Ag5CdPb2 (Pmm2)

This crystal was derived from Ag5CdSn2 (Pmm2; itself made from Ag3Sn by substitution) by replacing Sn by Pb.

How was it computed?
The DFT code relaxed the cell in PBEsol, with the DFT code's soft PAW datasets, plane waves to 420 eV, Gaussian smearing of 0.1 eV. A copy was also relaxed with the machine-learned potential PET-OMAD-S and r2SCAN.

Computing times, on virtual CPUs of a shared Intel Xeon (Granite Rapids) server
Method | k-points | One run
PBEsol | 8×6×7 | 5.2 min on 1 CPU
r2SCAN | 8×6×7 | 2.2 min on 2 CPUs
PET-OMAD-S | n/a | under 1 s on 1 CPU
One run is the wall time to compute the 8-atom cell from scratch, at fixed geometry with those k-points, plus any analysis of its bands, orbitals and charges, which differs between methods.

The density of states is a broadened average over interpolated bands, and can be 20% or more from the value at the Fermi level itself.

What does the calculation predict?
Property | Method and value
Formation energy (eV/atom) | PBEsol gives 0.052, PET-OMAD-S gives 0.053, r2SCAN gives 0.054
Volume per atom (Å³) | PBEsol gives 20.02, PET-OMAD-S gives 20.18, r2SCAN gives 20.85
Bulk modulus (GPa) | PET-OMAD-S gives 66
Density of states at E_F (states/eV per atom) | PBEsol gives 0.28, r2SCAN gives 0.26

It has no band gap in PBEsol.

What is known of its stability?
At 0 K, PET-OMAD-S finds no imaginary vibration in a supercell of 64 atoms. In PBEsol it is unstable against its elements.

Where are the atoms?
data_Ag5CdPb2
_symmetry_space_group_name_H-M 'Pmm2'
_symmetry_Int_Tables_number 25
_cell_length_a 4.764
_cell_length_b 6.094
_cell_length_c 5.518
_cell_angle_alpha 90
_cell_angle_beta 90
_cell_angle_gamma 90
loop_
_atom_site_label
_atom_site_fract_x
_atom_site_fract_y
_atom_site_fract_z
Ag1 0 0.5 0.7062
Ag2 0 0.2548 0.1534
Ag3 0.5 0.2586 0.8465
Cd1 0.5 0 0.2761
Pb1 0 0 0.6573
Pb2 0.5 0.5 0.3605